Relaxed structures: GaS

Sheets with different numbers of (0001) layers were taken from layered GaS, stacked as in the bulk. Each sheet stands free in vacuum, and its atoms and in-plane lattice relaxed.

A sheet of GaS (P-6m2), 1 layer, relaxed in PBE+D3(BJ) (VASP):
4
Lattice="3.587 0 0 -1.7935 3.1064 0 0 0 17.6537" pbc="T T F"
S 1.794 1.035 6.506
Ga 0 0 7.602
Ga 0 0 10.052
S 1.794 1.035 11.147

A sheet of GaS (P-6m2), 2 layers, relaxed in PBE+D3(BJ) (VASP):
8
Lattice="3.5871 0 0 -1.7935 3.1065 0 0 0 25.3518" pbc="T T F"
S 1.794 1.035 6.505
Ga 0 0 7.601
Ga 0 0 10.05
S 1.794 1.035 11.14
S 0 2.071 14.211
Ga 1.794 1.035 15.302
Ga 1.794 1.035 17.751
S 0 2.071 18.846

A sheet of GaS (P-6m2), 4 layers, relaxed in PBE+D3(BJ) (VASP):
16
Lattice="3.5881 0 0 -1.794 3.1074 0 0 0 40.7474" pbc="T T F"
S 1.794 1.036 6.546
Ga 0 0 7.641
Ga 0 0 10.091
S 1.794 1.036 11.18
S 0 2.072 14.234
Ga 1.794 1.036 15.323
Ga 1.794 1.036 17.77
S 0 2.072 18.859
S 1.794 1.036 21.895
Ga 0 0 22.984
Ga 0 0 25.43
S 1.794 1.036 26.518
S 0 2.072 29.561
Ga 1.794 1.036 30.65
Ga 1.794 1.036 33.099
S 0 2.072 34.194
